Relaxed structures: TiPdNi2Si4

The amount of Al in TiPdNi2Si4 was varied, by putting it in place of one Si atom (site 3 of 4) in cells of 32, 16 and 8 atoms. In each cell the atoms and the lattice relaxed.

TiPdNi2Si4 (Pm), relaxed in PBEsol (VASP):
{"group": "Pm", "cell": {"a": 5.67, "b": 2.964, "c": 6.367, "beta": 91.02}, "sites": [["Ni", "1a", 0.0017, 0, 0.8082], ["Ni", "1b", 0.9892, 0.5, 0.1922], ["Pd", "1b", 0.5003, 0.5, 0.3118], ["Si", "1a", 0.1702, 0, 0.4275], ["Si", "1a", 0.6931, 0, 0.0537], ["Si", "1b", 0.3001, 0.5, 0.9559], ["Si", "1b", 0.8421, 0.5, 0.5557], ["Ti", "1a", 0.5034, 0, 0.695]]}

TiPdNi2Si4 (Pm), relaxed in WC (SIESTA):
{"group": "Pm", "cell": {"a": 5.698, "b": 2.971, "c": 6.392, "beta": 90.98}, "sites": [["Ni", "1a", 0.002, 0, 0.8085], ["Ni", "1b", 0.9892, 0.5, 0.1915], ["Pd", "1b", 0.5007, 0.5, 0.3125], ["Si", "1a", 0.1695, 0, 0.4279], ["Si", "1a", 0.6922, 0, 0.053], ["Si", "1b", 0.3013, 0.5, 0.9562], ["Si", "1b", 0.8423, 0.5, 0.5556], ["Ti", "1a", 0.5029, 0, 0.6947]]}

Al substituting for Si (site 3 of 4) in TiPdNi2Si4 (Pm), 6.25% Al, relaxed in PBEsol (VASP):
32
Lattice="-5.6664 5.9331 0.0198 -5.6664 -5.9331 0.0198 5.6454 0 6.3862" pbc="T T T"
Si -7.361 -2.984 0.348
Si -7.424 0.012 0.324
Si -1.694 0.017 0.328
Si -7.424 2.954 0.324
Ni -5.734 -1.403 1.244
Ni -5.734 4.37 1.244
Ni -5.684 -4.45 1.296
Ni -5.955 1.483 1.41
Pd -2.9 -4.45 1.999
Pd -2.835 -1.461 1.991
Pd -2.835 4.428 1.991
Pd -2.68 1.483 2.064
Si -4.725 -2.902 2.75
Si 0.941 -0.065 2.73
Si -4.675 0.094 2.717
Si -4.675 2.872 2.717
Si -0.917 -1.608 3.5
Si -6.584 -1.358 3.519
Si -6.616 1.483 3.671
Si -0.815 1.483 3.707
Ti -2.824 -0.026 4.431
Ti 2.819 0.006 4.444
Ti -2.824 2.993 4.431
Ti -2.848 -2.973 4.463
Ni -0.026 -0.194 5.085
Ni -0.026 3.161 5.085
Ni 0.04 -2.935 5.181
Ni -5.626 -0.032 5.201
Si 1.715 -1.468 6.136
Si -3.981 1.483 6.112
Si -3.951 -1.498 6.156
Al 1.529 1.483 6.256

Al substituting for Si (site 3 of 4) in TiPdNi2Si4 (Pm), 12.5% Al, relaxed in PBEsol (VASP):
16
Lattice="0 -5.8302 0 5.7378 -2.9151 -0.009 -0.0087 2.9151 6.4441" pbc="T T T"
Si 3.982 -5.853 0.277
Si 3.982 -2.892 0.277
Ni 5.704 -7.288 1.231
Ni 5.498 -4.373 1.321
Pd 2.854 -4.373 1.99
Pd 2.982 -1.458 2.052
Si 0.996 -2.87 2.719
Si 0.996 -0.045 2.719
Si 4.779 -4.373 3.575
Si 4.889 -1.458 3.618
Ti 2.873 -2.895 4.451
Ti 2.873 -0.02 4.451
Ni 0.018 -2.872 5.161
Ni 0.018 -0.043 5.161
Si 1.724 -1.458 6.163
Al 1.665 1.458 6.315

Al substituting for Si (site 3 of 4) in TiPdNi2Si4 (Pm), 25% Al, relaxed in PBEsol (VASP):
8
Lattice="0 -2.8832 0 -5.7823 0 -0.0368 -0.0439 0 -6.5104" pbc="T T T"
Si -1.806 0 -6.296
Ni -0.252 -1.442 -5.169
Pd -2.836 -1.442 -4.452
Si -4.796 0 -3.829
Si -0.92 -1.442 -2.859
Ti -2.911 0 -2.055
Ni -5.712 0 -1.394
Al -4.072 -1.442 -0.135

Al substituting for Si (site 3 of 4) in TiPdNi2Si4 (Pm), 25% Al, relaxed in WC (SIESTA):
8
Lattice="0 -2.8873 0 -5.8158 0 -0.046 -0.0544 0 -6.5304" pbc="T T T"
Si -1.831 0 -6.329
Ni -0.268 -1.444 -5.194
Pd -2.855 -1.444 -4.461
Si -4.836 0 -3.855
Si -0.928 -1.444 -2.863
Ti -2.941 0 -2.071
Ni -5.737 0 -1.403
Al -4.084 -1.444 -0.13
